Relaxed structures: Zr2TaNbGe2

Biaxial strain was applied to Zr2TaNbGe2 in the (001) plane. Positive strain is tensile. Indices refer to the conventional cell of the ordered crystal (Immm). On the tetragonal axes of the simpler crystal in which Nb and Ta aren't told apart, (001) is of the type {001}. The atoms and the rest of the lattice relaxed, so that the only stress is the imposed one.

Zr2TaNbGe2 (Immm), relaxed in optB88-vdW (VASP):
{"group": "Immm", "cell": {"a": 3.868, "b": 3.908, "c": 14.982}, "sites": [["Ge", "4i", 0, 0, 0.1359], ["Nb", "2d", 0, 0.5, 0], ["Ta", "2b", 0, 0.5, 0.5], ["Zr", "4i", 0, 0, 0.3234]]}

Zr2TaNbGe2 (Immm), relaxed in r2SCAN+SOC (our DFT code):
{"group": "Immm", "cell": {"a": 3.842, "b": 3.896, "c": 14.925}, "sites": [["Ge", "4i", 0, 0, 0.1344], ["Nb", "2d", 0, 0.5, 0], ["Ta", "2b", 0, 0.5, 0.5], ["Zr", "4i", 0, 0, 0.3233]]}

Zr2TaNbGe2 (Immm), relaxed in SCAN+rVV10 (VASP):
{"group": "Immm", "cell": {"a": 3.814, "b": 3.866, "c": 14.86}, "sites": [["Ge", "4i", 0, 0, 0.1345], ["Nb", "2d", 0, 0.5, 0], ["Ta", "2b", 0, 0.5, 0.5], ["Zr", "4i", 0, 0, 0.3228]]}

Zr2TaNbGe2 (Immm), relaxed in HSE06 (our DFT code):
{"group": "Immm", "cell": {"a": 3.834, "b": 3.891, "c": 14.885}, "sites": [["Ge", "4i", 0, 0, 0.1341], ["Nb", "2d", 0, 0.5, 0], ["Ta", "2b", 0, 0.5, 0.5], ["Zr", "4i", 0, 0, 0.3231]]}

Zr2TaNbGe2 (Immm), relaxed in HISS (our DFT code):
{"group": "Immm", "cell": {"a": 3.824, "b": 3.888, "c": 14.856}, "sites": [["Ge", "4i", 0, 0, 0.1337], ["Nb", "2d", 0, 0.5, 0], ["Ta", "2b", 0, 0.5, 0.5], ["Zr", "4i", 0, 0, 0.323]]}

Zr2TaNbGe2 (Immm), relaxed in LDA (SIESTA):
{"group": "Immm", "cell": {"a": 3.79, "b": 3.83, "c": 14.742}, "sites": [["Ge", "4i", 0, 0, 0.1355], ["Nb", "2d", 0, 0.5, 0], ["Ta", "2b", 0, 0.5, 0.5], ["Zr", "4i", 0, 0, 0.3232]]}

Zr2TaNbGe2 (Immm), -3% biaxial strain in the (001) plane, relaxed in r2SCAN (our DFT code):
{"group": "Immm", "cell": {"a": 3.728, "b": 3.778, "c": 15.174}, "sites": [["Ge", "4i", 0, 0, 0.134], ["Nb", "2d", 0, 0.5, 0], ["Ta", "2b", 0, 0.5, 0.5], ["Zr", "4i", 0, 0, 0.3201]]}

Zr2TaNbGe2 (Immm), -3% biaxial strain in the (001) plane, relaxed in PBEsol (our DFT code):
{"group": "Immm", "cell": {"a": 3.704, "b": 3.736, "c": 15.056}, "sites": [["Ge", "4i", 0, 0, 0.1344], ["Nb", "2d", 0, 0.5, 0], ["Ta", "2b", 0, 0.5, 0.5], ["Zr", "4i", 0, 0, 0.3198]]}

Zr2TaNbGe2 (Immm), -3% biaxial strain in the (001) plane, relaxed in HSE06 (our DFT code):
{"group": "Immm", "cell": {"a": 3.719, "b": 3.774, "c": 15.132}, "sites": [["Ge", "4i", 0, 0, 0.1336], ["Nb", "2d", 0, 0.5, 0], ["Ta", "2b", 0, 0.5, 0.5], ["Zr", "4i", 0, 0, 0.3199]]}

Zr2TaNbGe2 (Immm), -3% biaxial strain in the (001) plane, relaxed in HISS (our DFT code):
{"group": "Immm", "cell": {"a": 3.708, "b": 3.774, "c": 15.11}, "sites": [["Ge", "4i", 0, 0, 0.1331], ["Nb", "2d", 0, 0.5, 0], ["Ta", "2b", 0, 0.5, 0.5], ["Zr", "4i", 0, 0, 0.3198]]}

Zr2TaNbGe2 (Immm), -1.5% biaxial strain in the (001) plane, relaxed in r2SCAN (our DFT code):
{"group": "Immm", "cell": {"a": 3.785, "b": 3.837, "c": 15.048}, "sites": [["Ge", "4i", 0, 0, 0.1343], ["Nb", "2d", 0, 0.5, 0], ["Ta", "2b", 0, 0.5, 0.5], ["Zr", "4i", 0, 0, 0.3217]]}

Zr2TaNbGe2 (Immm), -1.5% biaxial strain in the (001) plane, relaxed in PBEsol (our DFT code):
{"group": "Immm", "cell": {"a": 3.762, "b": 3.794, "c": 14.929}, "sites": [["Ge", "4i", 0, 0, 0.1347], ["Nb", "2d", 0, 0.5, 0], ["Ta", "2b", 0, 0.5, 0.5], ["Zr", "4i", 0, 0, 0.3215]]}

Zr2TaNbGe2 (Immm), -1.5% biaxial strain in the (001) plane, relaxed in HSE06 (our DFT code):
{"group": "Immm", "cell": {"a": 3.777, "b": 3.832, "c": 15.0}, "sites": [["Ge", "4i", 0, 0, 0.134], ["Nb", "2d", 0, 0.5, 0], ["Ta", "2b", 0, 0.5, 0.5], ["Zr", "4i", 0, 0, 0.3216]]}

Zr2TaNbGe2 (Immm), -1.5% biaxial strain in the (001) plane, relaxed in HISS (our DFT code):
{"group": "Immm", "cell": {"a": 3.765, "b": 3.832, "c": 14.978}, "sites": [["Ge", "4i", 0, 0, 0.1335], ["Nb", "2d", 0, 0.5, 0], ["Ta", "2b", 0, 0.5, 0.5], ["Zr", "4i", 0, 0, 0.3214]]}

Zr2TaNbGe2 (Immm), +1.5% biaxial strain in the (001) plane, relaxed in r2SCAN (our DFT code):
{"group": "Immm", "cell": {"a": 3.901, "b": 3.953, "c": 14.812}, "sites": [["Ge", "4i", 0, 0, 0.1346], ["Nb", "2d", 0, 0.5, 0], ["Ta", "2b", 0, 0.5, 0.5], ["Zr", "4i", 0, 0, 0.3247]]}

Zr2TaNbGe2 (Immm), +1.5% biaxial strain in the (001) plane, relaxed in PBEsol (our DFT code):
{"group": "Immm", "cell": {"a": 3.876, "b": 3.91, "c": 14.694}, "sites": [["Ge", "4i", 0, 0, 0.135], ["Nb", "2d", 0, 0.5, 0], ["Ta", "2b", 0, 0.5, 0.5], ["Zr", "4i", 0, 0, 0.3245]]}

Zr2TaNbGe2 (Immm), +1.5% biaxial strain in the (001) plane, relaxed in HSE06 (our DFT code):
{"group": "Immm", "cell": {"a": 3.892, "b": 3.949, "c": 14.775}, "sites": [["Ge", "4i", 0, 0, 0.1342], ["Nb", "2d", 0, 0.5, 0], ["Ta", "2b", 0, 0.5, 0.5], ["Zr", "4i", 0, 0, 0.3245]]}

Zr2TaNbGe2 (Immm), +1.5% biaxial strain in the (001) plane, relaxed in HISS (our DFT code):
{"group": "Immm", "cell": {"a": 3.88, "b": 3.949, "c": 14.741}, "sites": [["Ge", "4i", 0, 0, 0.1338], ["Nb", "2d", 0, 0.5, 0], ["Ta", "2b", 0, 0.5, 0.5], ["Zr", "4i", 0, 0, 0.3244]]}

Zr2TaNbGe2 (Immm), +3% biaxial strain in the (001) plane, relaxed in r2SCAN (our DFT code):
{"group": "Immm", "cell": {"a": 3.958, "b": 4.012, "c": 14.692}, "sites": [["Ge", "4i", 0, 0, 0.1347], ["Nb", "2d", 0, 0.5, 0], ["Ta", "2b", 0, 0.5, 0.5], ["Zr", "4i", 0, 0, 0.3263]]}

Zr2TaNbGe2 (Immm), +3% biaxial strain in the (001) plane, relaxed in PBEsol (our DFT code):
{"group": "Immm", "cell": {"a": 3.933, "b": 3.967, "c": 14.579}, "sites": [["Ge", "4i", 0, 0, 0.1349], ["Nb", "2d", 0, 0.5, 0], ["Ta", "2b", 0, 0.5, 0.5], ["Zr", "4i", 0, 0, 0.3261]]}

Zr2TaNbGe2 (Immm), +3% biaxial strain in the (001) plane, relaxed in optB88-vdW (VASP):
{"group": "Immm", "cell": {"a": 3.984, "b": 4.025, "c": 14.735}, "sites": [["Ge", "4i", 0, 0, 0.1362], ["Nb", "2d", 0, 0.5, 0], ["Ta", "2b", 0, 0.5, 0.5], ["Zr", "4i", 0, 0, 0.3267]]}

Zr2TaNbGe2 (Immm), +3% biaxial strain in the (001) plane, relaxed in r2SCAN+SOC (our DFT code):
{"group": "Immm", "cell": {"a": 3.957, "b": 4.013, "c": 14.686}, "sites": [["Ge", "4i", 0, 0, 0.1346], ["Nb", "2d", 0, 0.5, 0], ["Ta", "2b", 0, 0.5, 0.5], ["Zr", "4i", 0, 0, 0.3263]]}

Zr2TaNbGe2 (Immm), +3% biaxial strain in the (001) plane, relaxed in SCAN+rVV10 (VASP):
{"group": "Immm", "cell": {"a": 3.928, "b": 3.982, "c": 14.633}, "sites": [["Ge", "4i", 0, 0, 0.1343], ["Nb", "2d", 0, 0.5, 0], ["Ta", "2b", 0, 0.5, 0.5], ["Zr", "4i", 0, 0, 0.3255]]}

Zr2TaNbGe2 (Immm), +3% biaxial strain in the (001) plane, relaxed in HSE06 (our DFT code):
{"group": "Immm", "cell": {"a": 3.949, "b": 4.007, "c": 14.664}, "sites": [["Ge", "4i", 0, 0, 0.1341], ["Nb", "2d", 0, 0.5, 0], ["Ta", "2b", 0, 0.5, 0.5], ["Zr", "4i", 0, 0, 0.3258]]}

Zr2TaNbGe2 (Immm), +3% biaxial strain in the (001) plane, relaxed in HISS (our DFT code):
{"group": "Immm", "cell": {"a": 3.937, "b": 4.007, "c": 14.629}, "sites": [["Ge", "4i", 0, 0, 0.1337], ["Nb", "2d", 0, 0.5, 0], ["Ta", "2b", 0, 0.5, 0.5], ["Zr", "4i", 0, 0, 0.3257]]}

Zr2TaNbGe2 (Immm), +3% biaxial strain in the (001) plane, relaxed in LDA (SIESTA):
{"group": "Immm", "cell": {"a": 3.904, "b": 3.945, "c": 14.509}, "sites": [["Ge", "4i", 0, 0, 0.1356], ["Nb", "2d", 0, 0.5, 0], ["Ta", "2b", 0, 0.5, 0.5], ["Zr", "4i", 0, 0, 0.3262]]}

Zr2TaNbGe2 (Immm), +3% biaxial strain in the (001) plane, other dimensions held, relaxed in r2SCAN (our DFT code):
{"group": "Immm", "cell": {"a": 3.958, "b": 4.012, "c": 14.93}, "sites": [["Ge", "4i", 0, 0, 0.1342], ["Nb", "2d", 0, 0.5, 0], ["Ta", "2b", 0, 0.5, 0.5], ["Zr", "4i", 0, 0, 0.3257]]}

Zr2TaNbGe2 (Immm), +3% biaxial strain in the (001) plane, other dimensions held, relaxed in PBEsol (our DFT code):
{"group": "Immm", "cell": {"a": 3.933, "b": 3.967, "c": 14.81}, "sites": [["Ge", "4i", 0, 0, 0.1345], ["Nb", "2d", 0, 0.5, 0], ["Ta", "2b", 0, 0.5, 0.5], ["Zr", "4i", 0, 0, 0.3254]]}

Zr2TaNbGe2 (Immm), +3% biaxial strain in the (001) plane, other dimensions held, relaxed in HSE06 (our DFT code):
{"group": "Immm", "cell": {"a": 3.949, "b": 4.007, "c": 14.885}, "sites": [["Ge", "4i", 0, 0, 0.1337], ["Nb", "2d", 0, 0.5, 0], ["Ta", "2b", 0, 0.5, 0.5], ["Zr", "4i", 0, 0, 0.3253]]}

Zr2TaNbGe2 (Immm), +3% biaxial strain in the (001) plane, other dimensions held, relaxed in HISS (our DFT code):
{"group": "Immm", "cell": {"a": 3.937, "b": 4.007, "c": 14.857}, "sites": [["Ge", "4i", 0, 0, 0.1333], ["Nb", "2d", 0, 0.5, 0], ["Ta", "2b", 0, 0.5, 0.5], ["Zr", "4i", 0, 0, 0.3252]]}
